Relaxed structures: GaAl3N2As2

In GaAl3N2As2, one As atom in 8 (next to 4 Al) was replaced by Si or P. All runs used one cell of 32 atoms, in which the atoms and the lattice relaxed.

GaAl3N2As2 (P3m1), relaxed in r2SCAN (VASP):
{"group": "P3m1", "cell": {"a": 3.556, "c": 11.864}, "sites": [["Al", "1a", 0, 0, 0.7275], ["Al", "1b", "1/3", "2/3", 0.0277], ["Al", "1b", "1/3", "2/3", 0.5292], ["As", "1a", 0, 0, 0.4372], ["As", "1a", 0, 0, 0.9328], ["Ga", "1a", 0, 0, 0.2318], ["N", "1b", "1/3", "2/3", 0.186], ["N", "1b", "1/3", "2/3", 0.6879]]}

GaAl3N2As2 (P3m1), relaxed in PBEsol (VASP):
{"group": "P3m1", "cell": {"a": 3.541, "c": 11.935}, "sites": [["Al", "1a", 0, 0, 0.2738], ["Al", "1c", "2/3", "1/3", 0.4696], ["Al", "1c", "2/3", "1/3", 0.9709], ["As", "1a", 0, 0, 0.0683], ["As", "1a", 0, 0, 0.564], ["Ga", "1a", 0, 0, 0.7692], ["N", "1c", "2/3", "1/3", 0.3112], ["N", "1c", "2/3", "1/3", 0.813]]}

GaAl3N2As2 (P3m1), relaxed in BEEF-vdW (VASP):
{"group": "P3m1", "cell": {"a": 3.598, "c": 12.028}, "sites": [["Al", "1a", 0, 0, 0.727], ["Al", "1c", "2/3", "1/3", 0.0274], ["Al", "1c", "2/3", "1/3", 0.5303], ["As", "1a", 0, 0, 0.4383], ["As", "1a", 0, 0, 0.9324], ["Ga", "1a", 0, 0, 0.2316], ["N", "1c", "2/3", "1/3", 0.1849], ["N", "1c", "2/3", "1/3", 0.6882]]}

Si substituting for As (next to 4 Al) in GaAl3N2As2 (P3m1), 1 in 8, relaxed in r2SCAN (VASP):
{"group": "P3m1", "cell": {"a": 7.057, "c": 11.98}, "sites": [["Al", "1a", 0, 0, 0.7264], ["Al", "1b", "1/3", "2/3", 0.0274], ["Al", "1b", "1/3", "2/3", 0.5303], ["Al", "3d", 0.328, 0.164, 0.0315], ["Al", "3d", 0.335, 0.1675, 0.5288], ["Al", "3d", 0.5012, 0.0024, 0.7267], ["As", "1a", 0, 0, 0.4374], ["As", "3d", 0.0013, 0.5007, 0.436], ["As", "3d", 0.5009, 0.0019, 0.932], ["Ga", "1a", 0, 0, 0.2331], ["Ga", "3d", 0.0001, 0.5001, 0.233], ["N", "1b", "1/3", "2/3", 0.1847], ["N", "1b", "1/3", "2/3", 0.6877], ["N", "3d", 0.3348, 0.1674, 0.1879], ["N", "3d", 0.3379, 0.1689, 0.6858], ["Si", "1a", 0, 0, 0.9275]]}

Si substituting for As (next to 4 Al) in GaAl3N2As2 (P3m1), 1 in 8, relaxed in PBEsol (VASP):
{"group": "P3m1", "cell": {"a": 7.02, "c": 12.064}, "sites": [["Al", "1a", 0, 0, 0.7258], ["Al", "1b", "1/3", "2/3", 0.0283], ["Al", "1b", "1/3", "2/3", 0.5323], ["Al", "3d", 0.3268, 0.1634, 0.0328], ["Al", "3d", 0.3349, 0.1675, 0.5305], ["Al", "3d", 0.501, 0.002, 0.7263], ["As", "1a", 0, 0, 0.4355], ["As", "3d", 0.0016, 0.5008, 0.4345], ["As", "3d", 0.5014, 0.0027, 0.9311], ["Ga", "1a", 0, 0, 0.2313], ["Ga", "3d", 0.0002, 0.5001, 0.2313], ["N", "1b", "1/3", "2/3", 0.1853], ["N", "1b", "1/3", "2/3", 0.689], ["N", "3d", 0.3349, 0.1674, 0.1888], ["N", "3d", 0.3372, 0.1686, 0.6868], ["Si", "1a", 0, 0, 0.9265]]}

Si substituting for As (next to 4 Al) in GaAl3N2As2 (P3m1), 1 in 8, relaxed in BEEF-vdW (VASP):
{"group": "P3m1", "cell": {"a": 7.137, "c": 12.136}, "sites": [["Al", "1a", 0, 0, 0.7277], ["Al", "1b", "1/3", "2/3", 0.0268], ["Al", "1b", "1/3", "2/3", 0.5317], ["Al", "3d", 0.3268, 0.1634, 0.0308], ["Al", "3d", 0.3348, 0.1674, 0.5303], ["Al", "3d", 0.5013, 0.0025, 0.7266], ["As", "1a", 0, 0, 0.4382], ["As", "3d", 0.0012, 0.5006, 0.4369], ["As", "3d", 0.5011, 0.0022, 0.9317], ["Ga", "1a", 0, 0, 0.2321], ["Ga", "3d", 0.0001, 0.5001, 0.2318], ["N", "1b", "1/3", "2/3", 0.1835], ["N", "1b", "1/3", "2/3", 0.6882], ["N", "3d", 0.3347, 0.1674, 0.1866], ["N", "3d", 0.3379, 0.1689, 0.6866], ["Si", "1a", 0, 0, 0.9278]]}

P substituting for As (next to 4 Al) in GaAl3N2As2 (P3m1), 1 in 8, relaxed in r2SCAN (VASP):
{"group": "P3m1", "cell": {"a": 7.095, "c": 11.824}, "sites": [["Al", "1a", 0, 0, 0.7338], ["Al", "1b", "1/3", "2/3", 0.0268], ["Al", "1b", "1/3", "2/3", 0.5289], ["Al", "3d", 0.0008, 0.5004, 0.7284], ["Al", "3d", 0.327, 0.1635, 0.025], ["Al", "3d", 0.332, 0.166, 0.5305], ["As", "1a", 0, 0, 0.4364], ["As", "3d", 0.5002, 0.0005, 0.933], ["As", "3d", 0.5005, 0.0011, 0.4369], ["Ga", "1a", 0, 0, 0.2311], ["Ga", "3d", 0.5002, 0.0004, 0.2302], ["N", "1b", "1/3", "2/3", 0.1857], ["N", "1b", "1/3", "2/3", 0.6879], ["N", "3d", 0.3319, 0.1659, 0.6896], ["N", "3d", 0.3319, 0.1659, 0.1843], ["P", "1a", 0, 0, 0.9355]]}

P substituting for As (next to 4 Al) in GaAl3N2As2 (P3m1), 1 in 8, relaxed in PBEsol (VASP):
{"group": "P3m1", "cell": {"a": 7.068, "c": 11.89}, "sites": [["Al", "1a", 0, 0, 0.7334], ["Al", "1b", "1/3", "2/3", 0.0282], ["Al", "1b", "1/3", "2/3", 0.5298], ["Al", "3d", 0.0009, 0.5005, 0.7274], ["Al", "3d", 0.3266, 0.1633, 0.0262], ["Al", "3d", 0.3317, 0.1658, 0.5319], ["As", "1a", 0, 0, 0.435], ["As", "3d", 0.5003, 0.0007, 0.932], ["As", "3d", 0.5007, 0.0015, 0.4356], ["Ga", "1a", 0, 0, 0.2299], ["Ga", "3d", 0.5002, 0.0005, 0.2289], ["N", "1b", "1/3", "2/3", 0.1868], ["N", "1b", "1/3", "2/3", 0.6885], ["N", "3d", 0.3317, 0.1658, 0.6906], ["N", "3d", 0.3319, 0.1659, 0.1853], ["P", "1a", 0, 0, 0.9346]]}

P substituting for As (next to 4 Al) in GaAl3N2As2 (P3m1), 1 in 8, relaxed in BEEF-vdW (VASP):
{"group": "P3m1", "cell": {"a": 7.177, "c": 11.984}, "sites": [["Al", "1a", 0, 0, 0.7346], ["Al", "1b", "1/3", "2/3", 0.0264], ["Al", "1b", "1/3", "2/3", 0.5298], ["Al", "3d", 0.0011, 0.5005, 0.7282], ["Al", "3d", 0.3261, 0.163, 0.0243], ["Al", "3d", 0.3318, 0.1659, 0.532], ["As", "1a", 0, 0, 0.4374], ["As", "3d", 0.5003, 0.0006, 0.9327], ["As", "3d", 0.5008, 0.0015, 0.4379], ["Ga", "1a", 0, 0, 0.2308], ["Ga", "3d", 0.5003, 0.0006, 0.2295], ["N", "1b", "1/3", "2/3", 0.1846], ["N", "1b", "1/3", "2/3", 0.688], ["N", "3d", 0.3314, 0.1657, 0.183], ["N", "3d", 0.3315, 0.1657, 0.6902], ["P", "1a", 0, 0, 0.9352]]}
